Relaxed structures: Hf5TiN6

In Hf5TiN6, one Hf atom in 20 (site 1 of 2) was replaced by Na, Zr or Pb. All runs used one cell of 48 atoms, in which the atoms and the lattice relaxed.

Hf5TiN6 (R32), relaxed in r2SCAN+rVV10:
{"group": "R32", "cell": {"a": 5.378, "c": 16.128}, "sites": [["Hf", "6c", 0, 0, 0.1665], ["Hf", "9d", 0, 0.3346, 0], ["N", "18f", 0.0005, 0.6698, 0.5826], ["Ti", "3b", 0, 0, 0.5]]}

Hf5TiN6 (R32), relaxed in HSE06:
{"group": "R32", "cell": {"a": 5.391, "c": 16.087}, "sites": [["Hf", "6c", 0, 0, 0.1666], ["Hf", "9d", 0, 0.3342, 0], ["N", "18f", 0.0004, 0.6703, 0.5825], ["Ti", "3b", 0, 0, 0.5]]}

Na substituting for Hf (site 1 of 2) in Hf5TiN6 (R32), 1 in 20, relaxed in r2SCAN:
{"group": "C2", "cell": {"a": 12.468, "b": 10.783, "c": 8.218, "beta": 100.79}, "sites": [["Hf", "2b", 0, 0.3307, 0.5], ["Hf", "4c", 0.0826, 0.584, 0.6619], ["Hf", "4c", 0.0834, 0.751, 0.1694], ["Hf", "4c", 0.0836, 0.2493, 0.1673], ["Hf", "4c", 0.0856, 0.0807, 0.6688], ["Hf", "4c", 0.1646, 0.8366, 0.8316], ["Hf", "4c", 0.1654, 0.4989, 0.3309], ["Hf", "4c", 0.1658, 0.9979, 0.3351], ["Hf", "4c", 0.1666, 0.3336, 0.8322], ["Hf", "4c", 0.2489, 0.5836, 0.9977], ["N", "4c", 0.0006, 0.4165, 0.7526], ["N", "4c", 0.001, 0.9218, 0.7625], ["N", "4c", 0.082, 0.6671, 0.9143], ["N", "4c", 0.0831, 0.166, 0.9181], ["N", "4c", 0.0838, 0.164, 0.4176], ["N", "4c", 0.086, 0.6612, 0.4143], ["N", "4c", 0.1646, 0.4168, 0.0809], ["N", "4c", 0.1659, 0.9177, 0.0817], ["N", "4c", 0.1662, 0.4151, 0.5818], ["N", "4c", 0.1721, 0.9184, 0.5867], ["N", "4c", 0.2485, 0.6687, 0.7454], ["N", "4c", 0.2498, 0.167, 0.7492], ["Na", "2b", 0, 0.8335, 0.5], ["Ti", "2a", 0, 0.0016, 0], ["Ti", "2a", 0, 0.5003, 0], ["Ti", "4c", 0.2476, 0.7511, 0.4985]]}

Na substituting for Hf (site 1 of 2) in Hf5TiN6 (R32), 1 in 20, relaxed in PBEsol:
{"group": "C2", "cell": {"a": 12.385, "b": 10.725, "c": 8.172, "beta": 100.71}, "sites": [["Hf", "2b", 0, 0.3311, 0.5], ["Hf", "4c", 0.0825, 0.5844, 0.6622], ["Hf", "4c", 0.083, 0.7509, 0.1691], ["Hf", "4c", 0.0834, 0.2495, 0.1672], ["Hf", "4c", 0.0852, 0.0806, 0.6682], ["Hf", "4c", 0.1646, 0.8361, 0.8314], ["Hf", "4c", 0.1655, 0.4989, 0.331], ["Hf", "4c", 0.1658, 0.9982, 0.3351], ["Hf", "4c", 0.1668, 0.3335, 0.8323], ["Hf", "4c", 0.249, 0.5836, 0.998], ["N", "4c", 0.0008, 0.4169, 0.7532], ["N", "4c", 0.0009, 0.9218, 0.7629], ["N", "4c", 0.082, 0.6661, 0.9153], ["N", "4c", 0.0829, 0.1655, 0.918], ["N", "4c", 0.0845, 0.1651, 0.4179], ["N", "4c", 0.0866, 0.6619, 0.4147], ["N", "4c", 0.1642, 0.4172, 0.0807], ["N", "4c", 0.1655, 0.9178, 0.0817], ["N", "4c", 0.1666, 0.4146, 0.5817], ["N", "4c", 0.1721, 0.9176, 0.5863], ["N", "4c", 0.2489, 0.6686, 0.7453], ["N", "4c", 0.2498, 0.1673, 0.7482], ["Na", "2b", 0, 0.8336, 0.5], ["Ti", "2a", 0, 0.0016, 0], ["Ti", "2a", 0, 0.5002, 0], ["Ti", "4c", 0.2478, 0.7506, 0.4994]]}

Na substituting for Hf (site 1 of 2) in Hf5TiN6 (R32), 1 in 20, relaxed in HSE06:
{"group": "C2", "cell": {"a": 12.432, "b": 10.777, "c": 8.201, "beta": 100.6}, "sites": [["Hf", "2b", 0, 0.3308, 0.5], ["Hf", "4c", 0.0825, 0.5844, 0.662], ["Hf", "4c", 0.0834, 0.2493, 0.1671], ["Hf", "4c", 0.0836, 0.751, 0.1694], ["Hf", "4c", 0.0855, 0.0806, 0.6684], ["Hf", "4c", 0.1646, 0.8363, 0.8313], ["Hf", "4c", 0.1654, 0.4989, 0.3309], ["Hf", "4c", 0.1661, 0.9979, 0.3351], ["Hf", "4c", 0.1666, 0.3337, 0.8324], ["Hf", "4c", 0.249, 0.5835, 0.9978], ["N", "4c", 0.0007, 0.4167, 0.753], ["N", "4c", 0.0011, 0.9222, 0.7636], ["N", "4c", 0.0819, 0.6664, 0.9146], ["N", "4c", 0.083, 0.1655, 0.9179], ["N", "4c", 0.084, 0.1644, 0.4177], ["N", "4c", 0.0864, 0.6616, 0.4146], ["N", "4c", 0.1644, 0.417, 0.0808], ["N", "4c", 0.1656, 0.918, 0.0811], ["N", "4c", 0.1662, 0.4149, 0.5817], ["N", "4c", 0.1722, 0.9178, 0.5868], ["N", "4c", 0.2485, 0.6687, 0.7454], ["N", "4c", 0.2495, 0.1671, 0.7486], ["Na", "2b", 0, 0.8337, 0.5], ["Ti", "2a", 0, 0.0014, 0], ["Ti", "2a", 0, 0.5004, 0], ["Ti", "4c", 0.2473, 0.751, 0.4978]]}

Zr substituting for Hf (site 1 of 2) in Hf5TiN6 (R32), 1 in 20, relaxed in r2SCAN:
{"group": "C2", "cell": {"a": 12.454, "b": 10.787, "c": 8.236, "beta": 100.87}, "sites": [["Hf", "2b", 0, 0.3325, 0.5], ["Hf", "4c", 0.0835, 0.25, 0.1665], ["Hf", "4c", 0.0835, 0.75, 0.1665], ["Hf", "4c", 0.0836, 0.5835, 0.6672], ["Hf", "4c", 0.0837, 0.0837, 0.6675], ["Hf", "4c", 0.1663, 0.3337, 0.8328], ["Hf", "4c", 0.1664, 0.4998, 0.3331], ["Hf", "4c", 0.1664, 0.8337, 0.8328], ["Hf", "4c", 0.1666, 0, 0.3336], ["Hf", "4c", 0.2499, 0.5828, 0.9998], ["N", "4c", 0.0001, 0.4173, 0.248], ["N", "4c", 0.0002, 0.9185, 0.7545], ["N", "4c", 0.0827, 0.6654, 0.9176], ["N", "4c", 0.0828, 0.1654, 0.9178], ["N", "4c", 0.0848, 0.1671, 0.4174], ["N", "4c", 0.0852, 0.6656, 0.4168], ["N", "4c", 0.1651, 0.4172, 0.0824], ["N", "4c", 0.1654, 0.9172, 0.0826], ["N", "4c", 0.1671, 0.4152, 0.5823], ["N", "4c", 0.1685, 0.9162, 0.5835], ["N", "4c", 0.2499, 0.1675, 0.2521], ["N", "4c", 0.2499, 0.6675, 0.2516], ["Ti", "2a", 0, 0.0001, 0], ["Ti", "2a", 0, 0.5, 0], ["Ti", "4c", 0.2499, 0.75, 0.4999], ["Zr", "2b", 0, 0.8328, 0.5]]}

Zr substituting for Hf (site 1 of 2) in Hf5TiN6 (R32), 1 in 20, relaxed in PBEsol:
{"group": "C2", "cell": {"a": 12.37, "b": 10.731, "c": 8.186, "beta": 100.77}, "sites": [["Hf", "2b", 0, 0.3327, 0.5], ["Hf", "4c", 0.0834, 0.25, 0.1666], ["Hf", "4c", 0.0834, 0.75, 0.1666], ["Hf", "4c", 0.0835, 0.5835, 0.667], ["Hf", "4c", 0.0837, 0.0836, 0.6673], ["Hf", "4c", 0.1664, 0.3336, 0.8329], ["Hf", "4c", 0.1664, 0.4998, 0.3331], ["Hf", "4c", 0.1665, 0.8337, 0.833], ["Hf", "4c", 0.1666, 0, 0.3335], ["Hf", "4c", 0.2499, 0.5829, 0.9998], ["N", "4c", 0, 0.4176, 0.7527], ["N", "4c", 0.0002, 0.9186, 0.7548], ["N", "4c", 0.0825, 0.6649, 0.9177], ["N", "4c", 0.0826, 0.1649, 0.9179], ["N", "4c", 0.0852, 0.1674, 0.4177], ["N", "4c", 0.0855, 0.6661, 0.4173], ["N", "4c", 0.1647, 0.4175, 0.0821], ["N", "4c", 0.165, 0.9175, 0.0823], ["N", "4c", 0.1674, 0.4147, 0.5822], ["N", "4c", 0.1685, 0.9155, 0.5832], ["N", "4c", 0.25, 0.6677, 0.7472], ["N", "4c", 0.25, 0.6677, 0.2524], ["Ti", "2a", 0, 0.0001, 0], ["Ti", "2a", 0, 0.5, 0], ["Ti", "4c", 0.2499, 0.75, 0.5], ["Zr", "2b", 0, 0.8329, 0.5]]}

Zr substituting for Hf (site 1 of 2) in Hf5TiN6 (R32), 1 in 20, relaxed in HSE06:
{"group": "C2", "cell": {"a": 12.405, "b": 10.785, "c": 8.217, "beta": 100.61}, "sites": [["Hf", "2b", 0, 0.3328, 0.5], ["Hf", "4c", 0.0834, 0.25, 0.1666], ["Hf", "4c", 0.0834, 0.75, 0.1667], ["Hf", "4c", 0.0835, 0.5835, 0.667], ["Hf", "4c", 0.0836, 0.0835, 0.6672], ["Hf", "4c", 0.1664, 0.3335, 0.833], ["Hf", "4c", 0.1665, 0.8336, 0.8329], ["Hf", "4c", 0.1665, 0.4999, 0.3331], ["Hf", "4c", 0.1667, 0, 0.3335], ["Hf", "4c", 0.2499, 0.583, 0.9998], ["N", "4c", 0.0001, 0.4175, 0.7525], ["N", "4c", 0.0003, 0.9185, 0.7545], ["N", "4c", 0.0826, 0.665, 0.9177], ["N", "4c", 0.0827, 0.165, 0.9178], ["N", "4c", 0.0851, 0.1673, 0.4177], ["N", "4c", 0.0853, 0.6661, 0.4173], ["N", "4c", 0.1649, 0.4174, 0.0821], ["N", "4c", 0.1651, 0.9175, 0.0823], ["N", "4c", 0.1672, 0.4148, 0.5823], ["N", "4c", 0.1683, 0.9156, 0.5833], ["N", "4c", 0.25, 0.6677, 0.7475], ["N", "4c", 0.25, 0.1677, 0.7478], ["Ti", "2a", 0, 0, 0], ["Ti", "2a", 0, 0.5, 0], ["Ti", "4c", 0.2499, 0.75, 0.5], ["Zr", "2b", 0, 0.833, 0.5]]}

Pb substituting for Hf (site 1 of 2) in Hf5TiN6 (R32), 1 in 20, relaxed in r2SCAN:
{"group": "C2", "cell": {"a": 12.555, "b": 10.852, "c": 8.257, "beta": 100.76}, "sites": [["Hf", "2b", 0, 0.8296, 0.5], ["Hf", "4c", 0.0836, 0.7495, 0.1666], ["Hf", "4c", 0.0836, 0.0826, 0.6648], ["Hf", "4c", 0.0849, 0.2507, 0.1673], ["Hf", "4c", 0.0858, 0.5833, 0.6695], ["Hf", "4c", 0.1635, 0.997, 0.3278], ["Hf", "4c", 0.1656, 0.8335, 0.8331], ["Hf", "4c", 0.1659, 0.3356, 0.8338], ["Hf", "4c", 0.1678, 0.4988, 0.3337], ["Hf", "4c", 0.2484, 0.0838, 0.9969], ["N", "4c", 0.0009, 0.9154, 0.7528], ["N", "4c", 0.0017, 0.4269, 0.7752], ["N", "4c", 0.082, 0.1673, 0.9159], ["N", "4c", 0.0832, 0.6666, 0.9188], ["N", "4c", 0.0844, 0.6643, 0.4174], ["N", "4c", 0.0889, 0.1529, 0.4122], ["N", "4c", 0.1639, 0.9168, 0.08], ["N", "4c", 0.1653, 0.9148, 0.5817], ["N", "4c", 0.1672, 0.4179, 0.0815], ["N", "4c", 0.1791, 0.4232, 0.5924], ["N", "4c", 0.2491, 0.1681, 0.7453], ["N", "4c", 0.2499, 0.6665, 0.7512], ["Pb", "2b", 0, 0.3327, 0.5], ["Ti", "2a", 0, 0.5057, 0], ["Ti", "2a", 0, 0.9992, 0], ["Ti", "4c", 0.249, 0.751, 0.5034]]}

Pb substituting for Hf (site 1 of 2) in Hf5TiN6 (R32), 1 in 20, relaxed in PBEsol:
{"group": "C2", "cell": {"a": 12.47, "b": 10.788, "c": 8.211, "beta": 100.69}, "sites": [["Hf", "2b", 0, 0.8304, 0.5], ["Hf", "4c", 0.0834, 0.0827, 0.6646], ["Hf", "4c", 0.0835, 0.7496, 0.1666], ["Hf", "4c", 0.0844, 0.2506, 0.1666], ["Hf", "4c", 0.0855, 0.5829, 0.6692], ["Hf", "4c", 0.1636, 0.9972, 0.3279], ["Hf", "4c", 0.1659, 0.8334, 0.8329], ["Hf", "4c", 0.166, 0.3355, 0.8338], ["Hf", "4c", 0.1679, 0.4993, 0.3336], ["Hf", "4c", 0.2487, 0.0837, 0.9974], ["N", "4c", 0.0011, 0.9158, 0.7536], ["N", "4c", 0.0014, 0.4266, 0.7747], ["N", "4c", 0.0819, 0.1663, 0.9162], ["N", "4c", 0.0831, 0.6663, 0.9186], ["N", "4c", 0.0848, 0.665, 0.4177], ["N", "4c", 0.0895, 0.1544, 0.4128], ["N", "4c", 0.1635, 0.9171, 0.0795], ["N", "4c", 0.1657, 0.9143, 0.5816], ["N", "4c", 0.1668, 0.4181, 0.0818], ["N", "4c", 0.179, 0.4217, 0.5915], ["N", "4c", 0.2492, 0.1683, 0.7452], ["N", "4c", 0.2499, 0.6669, 0.7501], ["Pb", "2b", 0, 0.3334, 0.5], ["Ti", "2a", 0, 0.5055, 0], ["Ti", "2a", 0, 0.9994, 0], ["Ti", "4c", 0.2485, 0.7501, 0.5023]]}

Pb substituting for Hf (site 1 of 2) in Hf5TiN6 (R32), 1 in 20, relaxed in r2SCAN+rVV10:
{"group": "C2", "cell": {"a": 12.522, "b": 10.825, "c": 8.238, "beta": 100.76}, "sites": [["Hf", "2b", 0, 0.8298, 0.5], ["Hf", "4c", 0.0835, 0.7496, 0.1666], ["Hf", "4c", 0.0836, 0.0827, 0.6649], ["Hf", "4c", 0.0848, 0.2507, 0.1673], ["Hf", "4c", 0.0856, 0.5832, 0.6693], ["Hf", "4c", 0.1636, 0.9971, 0.3278], ["Hf", "4c", 0.1656, 0.8335, 0.8331], ["Hf", "4c", 0.1659, 0.3355, 0.8337], ["Hf", "4c", 0.1679, 0.4988, 0.3337], ["Hf", "4c", 0.2485, 0.0837, 0.997], ["N", "4c", 0.0009, 0.9155, 0.7529], ["N", "4c", 0.0017, 0.4268, 0.7751], ["N", "4c", 0.0819, 0.1671, 0.9159], ["N", "4c", 0.0832, 0.6664, 0.9187], ["N", "4c", 0.0845, 0.6644, 0.4175], ["N", "4c", 0.089, 0.1533, 0.4124], ["N", "4c", 0.1639, 0.9169, 0.0799], ["N", "4c", 0.1653, 0.9148, 0.5817], ["N", "4c", 0.1671, 0.418, 0.0815], ["N", "4c", 0.179, 0.4228, 0.5922], ["N", "4c", 0.2491, 0.1682, 0.7452], ["N", "4c", 0.2499, 0.6665, 0.7509], ["Pb", "2b", 0, 0.3329, 0.5], ["Ti", "2a", 0, 0.5056, 0], ["Ti", "2a", 0, 0.9992, 0], ["Ti", "4c", 0.2491, 0.7509, 0.5033]]}

Pb substituting for Hf (site 1 of 2) in Hf5TiN6 (R32), 1 in 20, relaxed in HSE06:
{"group": "C2", "cell": {"a": 12.514, "b": 10.848, "c": 8.238, "beta": 100.52}, "sites": [["Hf", "2b", 0, 0.3296, 0.5], ["Hf", "4c", 0.0835, 0.2496, 0.1664], ["Hf", "4c", 0.0837, 0.583, 0.6651], ["Hf", "4c", 0.0848, 0.7508, 0.168], ["Hf", "4c", 0.0855, 0.0832, 0.6689], ["Hf", "4c", 0.1635, 0.4971, 0.3278], ["Hf", "4c", 0.1656, 0.3335, 0.8333], ["Hf", "4c", 0.1659, 0.8351, 0.8336], ["Hf", "4c", 0.1678, 0.9985, 0.334], ["Hf", "4c", 0.2484, 0.5839, 0.9968], ["N", "4c", 0.001, 0.4156, 0.753], ["N", "4c", 0.002, 0.9274, 0.7766], ["N", "4c", 0.0819, 0.6666, 0.9164], ["N", "4c", 0.0831, 0.1659, 0.9186], ["N", "4c", 0.0847, 0.1648, 0.4176], ["N", "4c", 0.0891, 0.6531, 0.4129], ["N", "4c", 0.1636, 0.4171, 0.0799], ["N", "4c", 0.1653, 0.4145, 0.5815], ["N", "4c", 0.1669, 0.9183, 0.081], ["N", "4c", 0.1792, 0.9227, 0.593], ["N", "4c", 0.2491, 0.668, 0.7451], ["N", "4c", 0.2498, 0.1665, 0.7506], ["Pb", "2b", 0, 0.8329, 0.5], ["Ti", "2a", 0, 0.0056, 0], ["Ti", "2a", 0, 0.4989, 0], ["Ti", "4c", 0.2496, 0.2513, 0.5042]]}
